Relaxed structures: SnGeSiN4

In SnGeSiN4, one Sn atom in 4 was replaced by Sb or Bi. All runs used one cell of 28 atoms, in which the atoms and the lattice relaxed.

SnGeSiN4 (Cm), relaxed in PBE (GPAW):
{"group": "Cm", "cell": {"a": 10.288, "b": 5.993, "c": 5.955, "beta": 125.11}, "sites": [["Ge", "2a", 0.1253, 0, 0.8742], ["Ge", "2a", 0.4933, 0, 0.4913], ["N", "2a", 0.3542, 0, 0.6047], ["N", "2a", 0.361, 0, 0.1067], ["N", "2a", 0.3828, 0.5, 0.6275], ["N", "2a", 0.3893, 0.5, 0.1483], ["N", "4b", 0.1228, 0.2264, 0.6144], ["N", "4b", 0.1314, 0.2373, 0.1393], ["Si", "2a", 0.1257, 0, 0.378], ["Si", "2a", 0.2574, 0.5, 0.2596], ["Sn", "4b", 0.3761, 0.251, 0.876]]}

Sb substituting for Sn in SnGeSiN4 (Cm), 1 in 4, relaxed in PBE (GPAW):
28
Lattice="5.1844 -3.0298 0.0049 5.1781 3.019 0.0003 3.459 -0.011 9.6747" pbc="T T T"
N 3.319 -0.001 0.519
N 6.119 -1.6 0.593
N 6.117 1.582 0.602
N 8.657 -0.006 0.665
Si 6.952 -0.012 1.192
Ge 10.358 -0.025 1.813
Ge 3.427 0.02 2.423
N 1.624 0.019 3.003
N 4.294 -1.671 3.079
N 7.017 -0.027 3.056
N 4.278 1.677 3.064
Sb 6.049 -1.524 4.241
Si 8.653 -0.014 4.232
Sn 6.052 1.497 4.241
N 7.831 -1.452 5.405
N 10.243 0.002 5.354
N 7.845 1.413 5.422
N 5.202 -0.031 5.468
Si 3.498 -0.036 6.055
Ge 6.919 0 6.676
Ge 10.337 -0.012 7.296
N 8.54 -0.019 7.818
N 6.007 -1.359 7.898
N 3.573 -0.012 7.869
N 6.002 1.342 7.888
Sn 7.784 -1.531 9.079
Si 5.205 -0.009 9.066
Sn 7.783 1.501 9.076

Bi substituting for Sn in SnGeSiN4 (Cm), 1 in 4, relaxed in PBE (GPAW):
28
Lattice="5.2076 -3.019 -0.016 5.2167 3.0346 -0.0073 3.4528 0.0191 9.7609" pbc="T T T"
N 3.334 0.003 0.487
N 6.149 -1.581 0.586
N 8.724 0.008 0.632
N 6.153 1.598 0.573
Si 7.02 0.029 1.205
Ge 10.412 -0.013 1.792
Ge 3.412 -0.016 2.386
N 4.229 -1.682 3.029
N 1.63 -0.068 2.951
N 7.121 0.078 3.021
N 4.298 1.661 3.072
Si 8.691 0.014 4.241
Bi 6.077 -1.498 4.27
Sn 6.078 1.515 4.267
N 10.226 -0.038 5.396
N 7.95 -1.398 5.517
N 7.87 1.456 5.475
N 5.21 0.096 5.608
Si 3.526 0.049 6.157
Ge 6.939 0.059 6.732
Ge 10.345 0.017 7.305
N 8.557 0.032 7.888
N 6.021 -1.338 7.951
N 3.58 0.016 7.973
N 6.02 1.393 7.972
Sn 7.805 -1.493 9.143
Si 5.205 0.021 9.137
Sn 7.806 1.543 9.15
